Relaxed structures: In5GaAs3Sb3

One point defect at a time was put into In5GaAs3Sb3: As vacancy (site 1 of 3); As-on-In antisite (site 2 of 5); In vacancy (site 4 of 5). The perfect cell has 36 atoms. Its lattice was held, and the atoms relaxed.

In5GaAs3Sb3 (Cm), relaxed in PBEsol:
{"group": "Cm", "cell": {"a": 16.338, "b": 4.41, "c": 10.492, "beta": 105.8}, "sites": [["As", "2a", 0.2678, 0, 0.4048], ["As", "2a", 0.3223, 0, 0.0075], ["As", "2a", 0.4304, 0.5, 0.7327], ["Ga", "2a", 0.0468, 0, 0.6214], ["In", "2a", 0.1162, 0, 0.2382], ["In", "2a", 0.2299, 0.5, 0.9424], ["In", "2a", 0.2805, 0.5, 0.5498], ["In", "2a", 0.3821, 0, 0.268], ["In", "2a", 0.443, 0, 0.8814], ["Sb", "2a", 0.1012, 0.5, 0.0719], ["Sb", "2a", 0.1439, 0.5, 0.6719], ["Sb", "2a", 0.4849, 0.5, 0.3612]]}

A neutral As vacancy (site 1 of 3) in In5GaAs3Sb3 (Cm), 36-atom cell, relaxed in PBEsol:
35
Lattice="-2.8519 0 10.0974 8.1689 6.6144 -0.0043 -8.1689 6.6144 0.0043" pbc="T T T"
In -3.858 6.657 0.534
In 4.311 8.777 0.529
In 4.209 4.41 0.586
In 0.566 2.243 1.176
In 0.566 6.576 1.176
In 0.665 11.024 1.252
As 0.373 4.41 2.738
As -7.732 6.624 2.758
As 0.437 8.81 2.754
Sb -3.246 2.188 3.294
Sb -3.246 6.631 3.294
Sb -3.256 11.024 3.305
Ga -1.842 4.41 3.868
Ga 6.363 6.601 3.85
Ga -1.806 8.833 3.855
In 2.348 4.41 4.535
In -5.794 6.683 4.658
In 2.375 8.751 4.653
As 2.089 6.539 6.114
As -6.08 8.895 6.119
Sb -1.92 4.41 6.512
Sb -9.639 6.531 6.484
Sb -1.47 8.902 6.48
In -4.829 4.41 7.141
In -0.279 2.275 7.374
In -0.279 6.544 7.374
In 0.184 11.024 7.358
In 4.151 6.594 7.776
In -4.018 8.84 7.781
Sb -4.289 2.372 9.213
Sb -4.289 6.447 9.213
Sb -4.271 11.024 9.479
As -8.018 4.41 10.04
As 0.05 6.608 10.006
As -8.118 8.826 10.01

A neutral As-on-In antisite (site 2 of 5) in In5GaAs3Sb3 (Cm), 36-atom cell, relaxed in PBEsol:
36
Lattice="-2.8519 0 10.0974 8.1689 6.6144 -0.0043 -8.1689 6.6144 0.0043" pbc="T T T"
In 4.271 4.41 0.578
In -3.922 6.581 0.573
In 4.246 8.853 0.569
In 0.621 2.234 1.221
In 0.621 6.585 1.221
In 0.582 11.024 1.188
As -7.8 6.617 2.684
As 0.369 8.816 2.679
As 0.366 4.41 2.752
Sb -3.28 2.204 3.302
Sb -3.28 6.615 3.302
Sb -3.28 11.024 3.314
Ga 6.321 6.616 3.809
Ga -1.848 8.818 3.814
Ga -1.877 4.41 3.865
In -5.868 6.626 4.529
In 2.301 8.808 4.525
In 2.318 4.41 4.57
As -6.081 4.41 5.985
As 2.08 6.621 6.013
As -6.089 8.812 6.018
Sb -9.744 6.624 6.445
Sb -1.575 8.81 6.44
Sb -1.582 4.41 6.508
In -0.175 2.192 7.415
In -0.175 6.628 7.415
In -0.184 11.024 7.356
As -4.113 4.41 7.678
In 4.097 6.652 7.684
In -4.072 8.782 7.688
Sb -4.29 11.024 9.345
Sb -4.27 2.274 9.37
Sb -4.27 6.545 9.37
As -8.119 4.41 9.995
As 0.1 6.62 10.037
As -8.069 8.814 10.041

A neutral As-on-In antisite (site 2 of 5) in In5GaAs3Sb3 (Cm), 36-atom cell, relaxed in r2SCAN:
36
Lattice="-2.8695 0 10.1522 8.2146 6.6371 -0.0057 -8.2146 6.6371 0.0057" pbc="T T T"
In 4.292 4.425 0.574
In -3.946 6.602 0.573
In 4.268 8.885 0.567
In 0.629 2.239 1.231
In 0.629 6.61 1.231
In 0.587 11.062 1.198
As -7.851 6.64 2.708
As 0.363 8.846 2.702
As 0.367 4.425 2.771
Sb -3.302 2.216 3.315
Sb -3.302 6.634 3.315
Sb -3.301 11.062 3.325
Ga 6.351 6.64 3.834
Ga -1.863 8.847 3.84
Ga -1.884 4.425 3.891
In 2.312 8.843 4.548
In 2.333 4.425 4.594
In -5.902 6.644 4.554
As -6.129 4.425 6.017
As 2.103 6.647 6.045
As -6.112 8.839 6.051
Sb -1.582 4.425 6.545
Sb -9.806 6.65 6.483
Sb -1.591 8.836 6.478
In -0.164 2.198 7.445
In -0.164 6.652 7.445
In -0.192 11.062 7.389
As -4.134 4.425 7.721
In 4.119 6.678 7.731
In -4.096 8.809 7.737
Sb -4.294 2.288 9.427
Sb -4.294 6.562 9.427
Sb -4.316 11.062 9.401
As -8.171 4.425 10.045
As 0.095 6.644 10.083
As -8.12 8.843 10.089

A neutral In vacancy (site 4 of 5) in In5GaAs3Sb3 (Cm), 36-atom cell, relaxed in PBEsol:
35
Lattice="-2.8519 0 10.0974 8.1689 6.6144 -0.0043 -8.1689 6.6144 0.0043" pbc="T T T"
In 4.187 4.365 0.518
In 4.187 8.864 0.518
In 0.741 2.227 1.137
In 0.467 6.614 1.109
In 0.741 11.002 1.137
As -7.778 6.614 2.635
As 0.41 4.401 2.691
As 0.41 8.828 2.691
Sb -3.246 6.614 3.005
Sb -3.276 2.192 3.266
Sb -3.276 11.037 3.266
Ga -1.844 4.414 3.761
Ga 6.364 6.614 3.79
Ga -1.844 8.815 3.761
In -5.819 6.614 4.446
In 2.34 4.389 4.556
In 2.34 8.84 4.556
As -6.063 4.45 6.029
As 2.102 6.614 5.999
As -6.063 8.778 6.029
Sb -1.673 4.428 6.45
Sb -9.715 6.614 6.437
Sb -1.673 8.801 6.45
In -0.165 6.614 7.371
In -0.142 2.223 7.489
In -0.142 11.006 7.489
In 4.123 6.614 7.655
In -4.142 4.576 7.851
In -4.142 8.653 7.851
Sb -4.272 2.203 9.396
Sb -4.272 11.026 9.396
Sb -4.883 6.614 9.786
As 0.025 6.614 10.004
As -7.877 4.619 10.099
As -7.877 8.61 10.099

A neutral In vacancy (site 4 of 5) in In5GaAs3Sb3 (Cm), 36-atom cell, relaxed in r2SCAN:
35
Lattice="-2.8695 0 10.1522 8.2146 6.6371 -0.0057 -8.2146 6.6371 0.0057" pbc="T T T"
In 4.204 4.383 0.514
In 4.204 8.891 0.514
In 0.727 2.24 1.138
In 0.727 11.035 1.138
In 0.548 6.637 1.194
As -7.829 6.637 2.646
As 0.425 4.401 2.736
As 0.425 8.873 2.736
Sb -3.213 6.637 3.009
Sb -3.294 2.202 3.275
Sb -3.294 11.072 3.275
Ga -1.843 4.419 3.788
Ga 6.394 6.637 3.806
Ga -1.843 8.856 3.788
In -5.862 6.637 4.453
In 2.367 4.4 4.596
In 2.367 8.874 4.596
As 2.112 6.637 6.037
As -6.092 4.471 6.062
As -6.092 8.804 6.062
Sb -1.71 4.468 6.494
Sb -9.789 6.637 6.463
Sb -1.71 8.806 6.494
In -0.165 6.637 7.407
In -0.166 2.234 7.489
In -0.166 11.04 7.489
In 4.134 6.637 7.709
In -4.197 4.54 7.922
In -4.197 8.734 7.922
Sb -4.314 2.191 9.45
Sb -4.314 11.083 9.45
Sb -4.729 6.637 9.834
As 0.029 6.637 10.049
As -7.985 4.58 10.104
As -7.985 8.694 10.104
